Crystal record: BaPt2Al2 (I4/mmm)

The starting structure is a calculated one from the Open Quantum Materials Database.

Method
The geometry is from r2SCAN (our DFT code, 500 eV cutoff) under symmetry constraints. Values from PBEsol (our DFT code) and the machine-learned potential SevenNet-l3i5 follow a separate relaxation.

Computing times, on virtual CPUs of a shared AMD EPYC server
Method | k-points | One run
r2SCAN (our DFT code) | 9×9×9 | 38 s on 1 CPU
r2SCAN (VASP) | 9×9×9 | not given
PBEsol (our DFT code) | 9×9×9 | 27 s on 1 CPU
r2SCAN+D3(BJ)+SOC (our DFT code) | 9×9×9 | 85 s on 1 CPU
r2SCAN-L (VASP) | 9×9×9 | not given
OFR2 (VASP) | 9×9×9 | not given
HSE06 (our DFT code) | 9×9×9 | 56 s on 8 CPUs
SevenNet-l3i5 | n/a | under 1 s on 1 CPU
One run is the wall time to compute the 5-atom cell from scratch, at fixed geometry with those k-points, plus any analysis of its bands, orbitals and charges, which differs between methods.

The density of states is a broadened average over interpolated bands, and can be 20% or more from the value at the Fermi level itself.

Properties
Formation energy (eV/atom): r2SCAN gives −1.000, PBEsol gives −0.893, SevenNet-l3i5 gives −0.982
Volume per atom (Å³): r2SCAN gives 21.65, PBEsol gives 20.67, SevenNet-l3i5 gives 22.03
Bulk modulus (GPa): PBEsol gives 79, SevenNet-l3i5 gives 57
Density of states at E_F (states/eV per atom): r2SCAN gives 0.42, PBEsol gives 0.48
Highest phonon at Γ (cm⁻¹): PBEsol gives 297, SevenNet-l3i5 gives 271

It has no band gap in r2SCAN. It has none in HSE06 either.

Stability
At 0 K, PBEsol finds no imaginary vibration at the zone centre.

Structure
Tetragonal, I4/mmm (No. 139), with a = 4.240 Å, c = 12.042 Å
Al 4d (0, 1/2, 1/4)
Ba 2a (0, 0, 0)
Pt 4e (0, 0, 0.3623)